Relaxed structures: Y2SiO5

In Y2SiO5, one Y atom in 8 (6-fold site) was replaced by Sr or Pb. All runs used one cell of 32 atoms, in which the atoms and the lattice relaxed.

Sr substituting for Y (6-fold site) in Y2SiO5 (C2/c), 1 in 8, spin-polarized, relaxed in r2SCAN (VASP):
32
Lattice="-0.0696 -6.8214 -0.0027 -7.2193 3.3365 -0.0715 -1.7206 3.3902 -8.8236" pbc="T T T"
Y -2.704 -1.553 -8.512
O -4.687 0.344 -8.129
O -2.462 2.863 -8.037
O -8.458 3.324 -7.678
O -6.969 -0.971 -7.43
Y -4.648 2.533 -7.4
O -4.505 -2.04 -7.138
Si -5.416 -0.667 -7.071
Si -8.029 2.715 -6.216
O -6.463 2.299 -6.101
O -1.822 -1.912 -5.992
Y -1.496 -4.18 -5.875
O -5.149 -0.14 -5.56
O -3.593 2.653 -5.404
O -1.174 0.518 -5.042
Y -3.861 -1.842 -4.68
Y -5.178 1.677 -4.132
O -7.728 -0.609 -3.943
O -5.46 -2.88 -3.605
O -3.903 -0.074 -3.182
Y -7.505 4.107 -3.071
O -2.503 -2.481 -2.98
O -7.217 1.842 -2.985
Si -0.953 -2.826 -2.776
Si -3.578 0.589 -1.728
O -4.645 1.835 -1.731
O -2.055 1.115 -1.568
Sr -4.299 -2.62 -1.378
O -0.532 -3.382 -1.287
O -6.741 -2.949 -0.852
O -3.989 -0.365 -0.478
Y -6.429 1.562 -0.404

Sr substituting for Y (6-fold site) in Y2SiO5 (C2/c), 1 in 8, spin-polarized, relaxed in PBEsol (VASP):
32
Lattice="-0.0707 -6.7972 -0.0067 -7.2032 3.3232 -0.0805 -1.7301 3.3728 -8.7738" pbc="T T T"
Y -2.69 -1.572 -8.464
O -4.689 0.351 -8.104
O -2.474 2.848 -7.963
O -8.444 3.307 -7.661
O -6.982 -0.976 -7.407
Y -4.646 2.514 -7.361
O -4.498 -2.043 -7.103
Si -5.422 -0.666 -7.044
Si -8.016 2.701 -6.189
O -6.443 2.282 -6.061
O -1.833 -1.919 -5.965
Y -1.507 -4.173 -5.844
O -5.151 -0.141 -5.523
O -3.596 2.645 -5.372
O -1.187 0.521 -5.002
Y -3.861 -1.838 -4.674
Y -5.171 1.665 -4.106
O -7.71 -0.619 -3.941
O -5.449 -2.876 -3.595
O -3.894 -0.075 -3.188
Y -7.486 4.092 -3.056
O -2.52 -2.472 -2.979
O -7.202 1.842 -2.978
Si -0.963 -2.818 -2.763
Si -3.567 0.583 -1.723
O -4.649 1.829 -1.731
O -2.039 1.123 -1.558
Sr -4.3 -2.614 -1.377
O -0.541 -3.367 -1.265
O -6.727 -2.943 -0.886
O -3.971 -0.382 -0.471
Y -6.438 1.574 -0.419

Pb substituting for Y (6-fold site) in Y2SiO5 (C2/c), 1 in 8, spin-polarized, relaxed in r2SCAN (VASP):
32
Lattice="-0.0206 -6.7888 0.0022 -7.2199 3.3723 -0.0061 -1.6562 3.3922 -8.8542" pbc="T T T"
Y -2.43 -1.703 -8.538
O -4.83 0.447 -8.217
O -2.477 2.764 -7.933
O -8.358 3.335 -7.629
Y -4.605 2.561 -7.388
O -6.929 -0.995 -7.328
O -4.397 -1.961 -7.233
Si -5.368 -0.635 -7.116
Si -7.965 2.761 -6.151
O -1.736 -1.922 -6.003
O -6.403 2.365 -5.994
Y -1.483 -4.195 -5.875
O -5.012 -0.067 -5.631
O -3.602 2.722 -5.339
O -1.165 0.494 -5.024
Y -3.745 -1.754 -4.719
Y -5.158 1.707 -4.128
O -7.681 -0.512 -3.855
O -5.326 -2.782 -3.57
O -3.87 0.024 -3.207
Y -7.434 4.181 -2.998
O -2.463 -2.415 -2.946
O -7.168 1.911 -2.869
Si -0.904 -2.792 -2.724
Si -3.523 0.605 -1.726
O -1.972 1.031 -1.55
O -4.565 1.882 -1.634
Pb -4.29 -2.587 -1.432
O -0.539 -3.353 -1.237
O -6.475 -2.794 -0.904
O -3.965 -0.414 -0.53
Y -6.51 1.702 -0.298

Pb substituting for Y (6-fold site) in Y2SiO5 (C2/c), 1 in 8, spin-polarized, relaxed in PBEsol (VASP):
32
Lattice="-0.0201 -6.7624 -0.0004 -7.212 3.3597 -0.0143 -1.6663 3.3757 -8.8037" pbc="T T T"
Y -2.434 -1.703 -8.483
O -4.828 0.447 -8.189
O -2.484 2.748 -7.885
O -8.356 3.321 -7.61
O -6.947 -0.998 -7.3
Y -4.6 2.542 -7.343
O -4.396 -1.967 -7.189
Si -5.378 -0.636 -7.084
Si -7.959 2.747 -6.124
O -1.75 -1.927 -5.976
O -6.39 2.346 -5.959
Y -1.497 -4.186 -5.845
O -5.013 -0.063 -5.594
O -3.607 2.708 -5.31
O -1.175 0.497 -4.984
Y -3.752 -1.752 -4.709
Y -5.154 1.703 -4.1
O -7.672 -0.516 -3.856
O -5.325 -2.772 -3.565
O -3.868 0.018 -3.207
Y -7.421 4.169 -2.988
O -2.476 -2.402 -2.942
O -7.156 1.914 -2.856
Si -0.911 -2.782 -2.711
Si -3.514 0.603 -1.721
O -4.572 1.88 -1.639
O -1.957 1.038 -1.541
Pb -4.29 -2.568 -1.431
O -0.542 -3.341 -1.216
O -6.481 -2.786 -0.908
O -3.958 -0.416 -0.515
Y -6.511 1.702 -0.314
